Relaxed structures: Ir

Films of Ir with (0001) faces were cut to different thicknesses. Each has the bulk's composition, and bare surfaces. The in-plane lattice was held at the bulk's, and all atoms relaxed.

The (0001) surface of Ir (P63/mmc), 6.7 Å film, relaxed in PBE (GPAW):
3
Lattice="2.7454 0 0 -1.3727 2.3776 0 0 0 17.4532" pbc="T T F"
Ir 1.373 0.793 6.536
Ir 0 1.585 8.727
Ir 1.373 0.793 10.917

The (0001) surface of Ir (P63/mmc), 11.1 Å film, relaxed in PBE (GPAW):
5
Lattice="2.7454 0 0 -1.3727 2.3776 0 0 0 21.9065" pbc="T T F"
Ir 1.373 0.793 6.568
Ir 0 1.585 8.745
Ir 1.373 0.793 10.953
Ir 0 1.585 13.162
Ir 1.373 0.793 15.339

The (0001) surface of Ir (P63/mmc), 15.6 Å film, relaxed in PBE (GPAW):
7
Lattice="2.7454 0 0 -1.3727 2.3776 0 0 0 26.3597" pbc="T T F"
Ir 1.373 0.793 6.573
Ir 0 1.585 8.752
Ir 1.373 0.793 10.968
Ir 0 1.585 13.18
Ir 1.373 0.793 15.392
Ir 0 1.585 17.608
Ir 1.373 0.793 19.787

The (0001) surface of Ir (P63/mmc), 20.0 Å film, relaxed in PBE (GPAW):
9
Lattice="2.7454 0 0 -1.3727 2.3776 0 0 0 30.8129" pbc="T T F"
Ir 1.373 0.793 6.568
Ir 0 1.585 8.748
Ir 1.373 0.793 10.964
Ir 0 1.585 13.183
Ir 1.373 0.793 15.406
Ir 0 1.585 17.63
Ir 1.373 0.793 19.849
Ir 0 1.585 22.065
Ir 1.373 0.793 24.245
